Relaxed structures: In5Al2As7

In In5Al2As7, one In atom in 10 (site 1 of 3) was replaced by Zn, Hg or Pb. All runs used one cell of 28 atoms, in which the atoms and the lattice relaxed.

Zn substituting for In (site 1 of 3) in In5Al2As7 (I-4m2), 1 in 10, spin-polarized, relaxed in r2SCAN:
28
Lattice="-4.1743 4.1821 0 -4.1743 -4.1821 0 2.0871 2.0911 21.0658" pbc="T T T"
In -6.261 0 1.49
In -2.087 0 1.49
As -6.25 2.091 3.088
As -2.099 2.091 3.088
In -4.174 -2.091 4.66
In -4.174 2.091 4.685
As -4.174 -0.006 6.269
As 0 0.006 6.269
Al -6.261 0 7.613
Al -2.087 0 7.614
As -6.26 2.091 8.951
As -2.089 2.092 8.951
In -4.174 2.091 10.55
In 0 2.091 10.547
As -4.172 -0.001 12.137
As -0.002 0.001 12.137
Al -2.087 0 13.489
Al -2.087 4.182 13.478
As -6.261 2.084 14.822
As -2.087 2.099 14.822
In -4.174 2.091 16.438
In 0 2.091 16.438
As -4.068 0 18.023
As -0.106 0 18.023
Zn -2.087 0 19.496
In -2.087 4.182 19.495
As -2.087 -1.985 20.962
As -2.087 1.985 20.962

Zn substituting for In (site 1 of 3) in In5Al2As7 (I-4m2), 1 in 10, spin-polarized, relaxed in PBEsol:
28
Lattice="-4.1673 4.1698 0 -4.1673 -4.1698 0 2.0837 2.0849 20.9701" pbc="T T T"
In -6.251 0 1.476
In -2.084 0 1.476
As -6.237 2.085 3.067
As -2.098 2.085 3.067
In -4.167 -2.085 4.627
In -4.167 2.085 4.659
As -4.167 -0.008 6.232
As 0 0.008 6.232
Al -6.251 0 7.575
Al -2.084 0 7.577
As -6.249 2.084 8.915
As -2.086 2.086 8.915
In -4.167 2.085 10.503
In 0 2.085 10.499
As -4.164 -0.001 12.082
As -0.003 0.001 12.082
Al -2.084 0 13.435
Al -2.084 4.17 13.42
As -6.251 2.077 14.767
As -2.084 2.093 14.767
In -4.167 2.085 16.371
In 0 2.085 16.371
As -4.056 0 17.953
As -0.111 0 17.953
Zn -2.084 0 19.405
In -2.084 4.17 19.405
As -2.084 -1.973 20.861
As -2.084 1.973 20.861

Hg substituting for In (site 1 of 3) in In5Al2As7 (I-4m2), 1 in 10, spin-polarized, relaxed in r2SCAN:
28
Lattice="-4.2047 4.1951 0 -4.2047 -4.1952 0 2.1024 2.0976 21.1984" pbc="T T T"
As -4.205 -0.002 0.022
As 0 0.002 0.022
In -6.307 0 1.592
In -2.102 0 1.592
As -2.11 -2.098 3.183
As -2.095 2.098 3.183
In -4.205 2.098 4.745
In -4.205 -2.098 4.761
As -4.205 0.004 6.345
As -4.204 4.191 6.345
Al -6.307 0 7.677
Al -2.102 0 7.676
As -2.104 -2.097 9.01
As -2.101 2.097 9.01
In -4.205 2.098 10.593
In 0 2.098 10.595
As -4.207 0.001 12.178
As -4.202 4.195 12.178
Al -2.102 0 13.507
Al -2.102 4.195 13.517
As -2.103 -2.092 14.847
As -2.102 2.092 14.847
In -4.205 2.098 16.445
In 0 2.098 16.445
As -4.198 0 18.024
As -0.006 0 18.024
Hg -2.102 0 19.613
In -2.102 4.195 19.605

Hg substituting for In (site 1 of 3) in In5Al2As7 (I-4m2), 1 in 10, spin-polarized, relaxed in PBEsol:
28
Lattice="-4.191 4.1882 0 -4.191 -4.1882 0 2.0955 2.0941 21.0996" pbc="T T T"
As -4.191 -4.175 0.009
As -4.191 -0.013 0.009
In -6.287 0 1.579
In -2.096 0 1.579
As -2.103 -2.094 3.16
As -2.088 2.094 3.16
In -4.191 -2.094 4.732
In -4.191 2.094 4.716
As -4.191 0.004 6.306
As -4.191 4.184 6.306
Al -6.287 0 7.639
Al -2.096 0 7.638
As -2.097 -2.093 8.97
As -2.094 2.093 8.97
In -4.191 2.094 10.544
In 0 2.094 10.547
As -4.194 0.001 12.12
As -4.188 4.187 12.12
Al -2.096 0 13.448
Al -2.096 4.188 13.46
As -2.096 -2.088 14.788
As -2.095 2.088 14.788
In -4.191 2.094 16.378
In 0 2.094 16.379
As -4.178 0 17.951
As -0.013 0 17.951
Hg -2.096 0 19.525
In -2.096 4.188 19.524

Pb substituting for In (site 1 of 3) in In5Al2As7 (I-4m2), 1 in 10, relaxed in r2SCAN:
28
Lattice="-4.2457 4.2509 0 -4.2456 -4.2508 0 2.1228 2.1254 21.1066" pbc="T T T"
As -4.246 0.109 0.092
As -4.246 4.142 0.092
In -6.368 0 1.658
In -2.123 0 1.657
As -2.147 -2.125 3.209
As -2.098 2.125 3.209
In -4.246 2.125 4.744
In -4.246 -2.125 4.796
As -4.246 0.013 6.338
As -4.245 4.238 6.338
Al -6.368 0 7.656
Al -2.123 0 7.654
As -2.127 -2.124 8.967
As -2.119 2.124 8.967
In -4.246 -2.125 10.539
In -4.246 2.125 10.532
As -4.251 0.002 12.105
As -4.241 4.249 12.105
Al -2.123 0 13.405
Al -2.123 4.251 13.428
As -2.124 -2.112 14.736
As -2.122 2.112 14.736
In -4.246 2.125 16.306
In 0 2.125 16.308
As -4.317 0 17.869
As -4.175 4.25 17.869
In -2.123 4.251 19.512
Pb -2.123 0 19.561

Pb substituting for In (site 1 of 3) in In5Al2As7 (I-4m2), 1 in 10, relaxed in PBEsol:
28
Lattice="-4.2387 4.2438 0 -4.2387 -4.2438 0 2.1193 2.1219 20.9881" pbc="T T T"
As -4.239 0.098 0.086
As -4.239 4.145 0.086
In -6.358 0 1.645
In -2.119 0 1.645
As -2.142 -2.122 3.186
As -2.097 2.122 3.186
In -4.239 2.122 4.714
In -4.239 -2.122 4.764
As -4.239 0.013 6.296
As -4.238 4.231 6.296
Al -6.358 0 7.612
Al -2.119 0 7.61
As -2.123 -2.121 8.918
As -2.115 2.121 8.918
In -4.239 -2.122 10.481
In -4.239 2.122 10.473
As -4.244 0.002 12.037
As -4.234 4.242 12.037
Al -2.119 0 13.332
Al -2.119 4.244 13.356
As -2.12 -2.11 14.66
As -2.118 2.11 14.66
In -4.239 2.122 16.219
In 0 2.122 16.221
As -4.306 0.001 17.776
As -4.171 4.243 17.776
Pb -2.119 0 19.447
In -2.119 4.244 19.407
